Relaxed structures: VIr3

In VIr3, one Ir atom in 24 was replaced by As or W. All runs used one cell of 32 atoms, in which the atoms and the lattice relaxed.

As substituting for Ir in VIr3 (Pm-3m), 1 in 24, relaxed in r2SCAN:
{"group": "P4/mmm", "cell": {"a": 7.651, "c": 7.58}, "sites": [["As", "1a", 0, 0, 0], ["Ir", "1b", 0, 0, 0.5], ["Ir", "1c", 0.5, 0.5, 0], ["Ir", "1d", 0.5, 0.5, 0.5], ["Ir", "2e", 0, 0.5, 0.5], ["Ir", "2f", 0, 0.5, 0], ["Ir", "8s", 0, 0.2518, 0.2523], ["Ir", "8t", 0.2503, 0.5, 0.2494], ["V", "4j", 0.2571, 0.2571, 0], ["V", "4k", 0.2495, 0.2495, 0.5]]}

As substituting for Ir in VIr3 (Pm-3m), 1 in 24, relaxed in PBEsol:
{"group": "P4/mmm", "cell": {"a": 7.616, "c": 7.555}, "sites": [["As", "1a", 0, 0, 0], ["Ir", "1b", 0, 0, 0.5], ["Ir", "1c", 0.5, 0.5, 0], ["Ir", "1d", 0.5, 0.5, 0.5], ["Ir", "2e", 0, 0.5, 0.5], ["Ir", "2f", 0, 0.5, 0], ["Ir", "8s", 0, 0.2518, 0.2522], ["Ir", "8t", 0.2503, 0.5, 0.2496], ["V", "4j", 0.2565, 0.2565, 0], ["V", "4k", 0.2497, 0.2497, 0.5]]}

As substituting for Ir in VIr3 (Pm-3m), 1 in 24, relaxed in HSE06:
{"group": "P4/mmm", "cell": {"a": 7.617, "c": 7.531}, "sites": [["As", "1a", 0, 0, 0], ["Ir", "1b", 0, 0, 0.5], ["Ir", "1c", 0.5, 0.5, 0], ["Ir", "1d", 0.5, 0.5, 0.5], ["Ir", "2e", 0, 0.5, 0.5], ["Ir", "2f", 0, 0.5, 0], ["Ir", "8s", 0, 0.2517, 0.252], ["Ir", "8t", 0.2502, 0.5, 0.2491], ["V", "4j", 0.258, 0.258, 0], ["V", "4k", 0.249, 0.249, 0.5]]}

W substituting for Ir in VIr3 (Pm-3m), 1 in 24, relaxed in r2SCAN:
{"group": "P4/mmm", "cell": {"a": 7.641, "c": 7.611}, "sites": [["Ir", "1b", 0, 0, 0.5], ["Ir", "1c", 0.5, 0.5, 0], ["Ir", "1d", 0.5, 0.5, 0.5], ["Ir", "2e", 0, 0.5, 0.5], ["Ir", "2f", 0, 0.5, 0], ["Ir", "8s", 0, 0.2508, 0.2486], ["Ir", "8t", 0.25, 0.5, 0.2511], ["V", "4j", 0.2531, 0.2531, 0], ["V", "4k", 0.2502, 0.2502, 0.5], ["W", "1a", 0, 0, 0]]}

W substituting for Ir in VIr3 (Pm-3m), 1 in 24, relaxed in PBEsol:
{"group": "P4/mmm", "cell": {"a": 7.609, "c": 7.583}, "sites": [["Ir", "1b", 0, 0, 0.5], ["Ir", "1c", 0.5, 0.5, 0], ["Ir", "1d", 0.5, 0.5, 0.5], ["Ir", "2e", 0, 0.5, 0.5], ["Ir", "2f", 0, 0.5, 0], ["Ir", "8s", 0, 0.2508, 0.2488], ["Ir", "8t", 0.25, 0.5, 0.251], ["V", "4j", 0.2527, 0.2527, 0], ["V", "4k", 0.2503, 0.2503, 0.5], ["W", "1a", 0, 0, 0]]}

W substituting for Ir in VIr3 (Pm-3m), 1 in 24, relaxed in HSE06:
{"group": "P4/mmm", "cell": {"a": 7.604, "c": 7.572}, "sites": [["Ir", "1b", 0, 0, 0.5], ["Ir", "1c", 0.5, 0.5, 0], ["Ir", "1d", 0.5, 0.5, 0.5], ["Ir", "2e", 0, 0.5, 0.5], ["Ir", "2f", 0, 0.5, 0], ["Ir", "8s", 0, 0.251, 0.2488], ["Ir", "8t", 0.25, 0.5, 0.2509], ["V", "4j", 0.2536, 0.2536, 0], ["V", "4k", 0.2499, 0.2499, 0.5], ["W", "1a", 0, 0, 0]]}
